Relaxed structures: CuAl5

In CuAl5, one Al atom in 20 (site 1 of 3) was replaced by Si, Zn or Ga. All runs used one cell of 24 atoms, in which the atoms and the lattice relaxed.

CuAl5 (P4/mmm), relaxed in r2SCAN:
{"group": "P4/mmm", "cell": {"a": 2.787, "c": 11.643}, "sites": [["Al", "1d", 0.5, 0.5, 0.5], ["Al", "2g", 0, 0, 0.3225], ["Al", "2h", 0.5, 0.5, 0.144], ["Cu", "1a", 0, 0, 0]]}

CuAl5 (P4/mmm), relaxed in PBEsol:
{"group": "P4/mmm", "cell": {"a": 2.795, "c": 11.679}, "sites": [["Al", "1d", 0.5, 0.5, 0.5], ["Al", "2g", 0, 0, 0.3218], ["Al", "2h", 0.5, 0.5, 0.1426], ["Cu", "1a", 0, 0, 0]]}

Si substituting for Al (site 1 of 3) in CuAl5 (P4/mmm), 1 in 20, relaxed in r2SCAN:
{"group": "I4/mmm", "cell": {"a": 5.553, "c": 23.295}, "sites": [["Al", "2a", 0, 0, 0], ["Al", "4c", 0, 0.5, 0], ["Al", "4e", 0, 0, 0.1773], ["Al", "4e", 0, 0, 0.322], ["Al", "8g", 0, 0.5, 0.178], ["Al", "16m", 0.2495, 0.2495, 0.4111], ["Cu", "8f", 0.25, 0.25, 0.25], ["Si", "2b", 0, 0, 0.5]]}

Si substituting for Al (site 1 of 3) in CuAl5 (P4/mmm), 1 in 20, relaxed in PBEsol:
{"group": "I4/mmm", "cell": {"a": 5.565, "c": 23.39}, "sites": [["Al", "2a", 0, 0, 0], ["Al", "4c", 0, 0.5, 0], ["Al", "4e", 0, 0, 0.1781], ["Al", "4e", 0, 0, 0.3211], ["Al", "8g", 0, 0.5, 0.1788], ["Al", "16m", 0.2494, 0.2494, 0.4107], ["Cu", "8f", 0.25, 0.25, 0.25], ["Si", "2b", 0, 0, 0.5]]}

Zn substituting for Al (site 1 of 3) in CuAl5 (P4/mmm), 1 in 20, relaxed in r2SCAN:
{"group": "I4/mmm", "cell": {"a": 5.595, "c": 23.025}, "sites": [["Al", "2a", 0, 0, 0], ["Al", "4c", 0, 0.5, 0], ["Al", "4e", 0, 0, 0.1775], ["Al", "4e", 0, 0, 0.3222], ["Al", "8g", 0, 0.5, 0.1776], ["Al", "16m", 0.2496, 0.2496, 0.4118], ["Cu", "8f", 0.25, 0.25, 0.25], ["Zn", "2b", 0, 0, 0.5]]}

Zn substituting for Al (site 1 of 3) in CuAl5 (P4/mmm), 1 in 20, relaxed in PBEsol:
{"group": "I4/mmm", "cell": {"a": 5.611, "c": 23.041}, "sites": [["Al", "2a", 0, 0, 0], ["Al", "4c", 0, 0.5, 0], ["Al", "4e", 0, 0, 0.1781], ["Al", "4e", 0, 0, 0.3216], ["Al", "8g", 0, 0.5, 0.1783], ["Al", "16m", 0.2494, 0.2494, 0.4116], ["Cu", "8f", 0.25, 0.25, 0.25], ["Zn", "2b", 0, 0, 0.5]]}

Ga substituting for Al (site 1 of 3) in CuAl5 (P4/mmm), 1 in 20, relaxed in r2SCAN:
{"group": "I4/mmm", "cell": {"a": 5.579, "c": 23.274}, "sites": [["Al", "2a", 0, 0, 0], ["Al", "4c", 0, 0.5, 0], ["Al", "4e", 0, 0, 0.1781], ["Al", "4e", 0, 0, 0.322], ["Al", "8g", 0, 0.5, 0.1782], ["Al", "16m", 0.2495, 0.2495, 0.0892], ["Cu", "8f", 0.25, 0.25, 0.25], ["Ga", "2b", 0, 0, 0.5]]}

Ga substituting for Al (site 1 of 3) in CuAl5 (P4/mmm), 1 in 20, relaxed in PBEsol:
{"group": "I4/mmm", "cell": {"a": 5.592, "c": 23.354}, "sites": [["Al", "2a", 0, 0, 0], ["Al", "4c", 0, 0.5, 0], ["Al", "4e", 0, 0, 0.1788], ["Al", "4e", 0, 0, 0.3213], ["Al", "8g", 0, 0.5, 0.1789], ["Al", "16m", 0.2497, 0.2497, 0.0895], ["Cu", "8f", 0.25, 0.25, 0.25], ["Ga", "2b", 0, 0, 0.5]]}
